Trigonal ScLuO3 from first principles

ScLuO3 was built from GaAlO3 (R32; itself made from Al2O3 by substitution) by replacing Al by Lu, then replacing Ga by Sc, then rearranging the Lu and Sc atoms into a pattern of space group R3.

Structure relaxed by r2SCAN in the program VASP. Also run on that structure: mBJ (VASP). Relaxed separately: PBE (VASP).

Computing times, on virtual CPUs of a shared server
Method | k-points | One run
r2SCAN (VASP) | 4×4×4 | 3.2 min on 12 CPUs
PBE (VASP) | 4×4×4 | 3.6 min on 8 CPUs
mBJ (VASP) | 4×4×4 | 6 min on 8 CPUs
One run is the wall time to compute the 20-atom cell from scratch, at fixed geometry with those k-points, plus any analysis of its bands, orbitals and charges, which differs between methods.

In r2SCAN, the conduction edge lies off the points of symmetry and was only roughly located, which at times puts the electron mass 10% or more off.

Property | r2SCAN | mBJ | PBE
Band gap (eV) | 4.88 | 5.39 | 4.35
Formation energy (eV/atom) | −3.851 | n/a | −3.504
Volume per atom (Å³) | 12.69 | n/a | 12.94
Harmonic-mean electron mass (m_e) | 3.872 | n/a | 4.323
Harmonic-mean hole mass (m_e) | 1.38 | n/a | 1.32

In r2SCAN the gap is indirect; the valence edge is mainly O p and Lu f; the conduction edge is mainly Sc d.

At 0 K, the machine-learned potential MACE-MPA-0 finds no imaginary vibration in a supercell of 80 atoms. In r2SCAN another ordering, of space group R3c, lies 5 meV/atom lower.

The crystal is trigonal, R3 (No. 146, hexagonal axes), with a = 5.497 Å, c = 29.101 Å. Its sites are O 9b (0.0260, 0.3786, 0.1664), 9b (0.0196, 0.3038, 0.0001), 9b (0.3030, 0.2892, 0.2515), 9b (0.3591, 0.3096, 0.0837); Lu 3a (0, 0, 0.1947), 3a (0, 0, 0.6953), 3a (0, 0, 0.4447), 3a (0, 0, 0.5551); Sc 3a (0, 0, 0.3017), 3a (0, 0, 0.8023), 3a (0, 0, 0.9487), 3a (0, 0, 0.0521). Lu has 6 O at 2.18 to 2.32 Å; Sc has 6 O at 2.07 to 2.22 Å.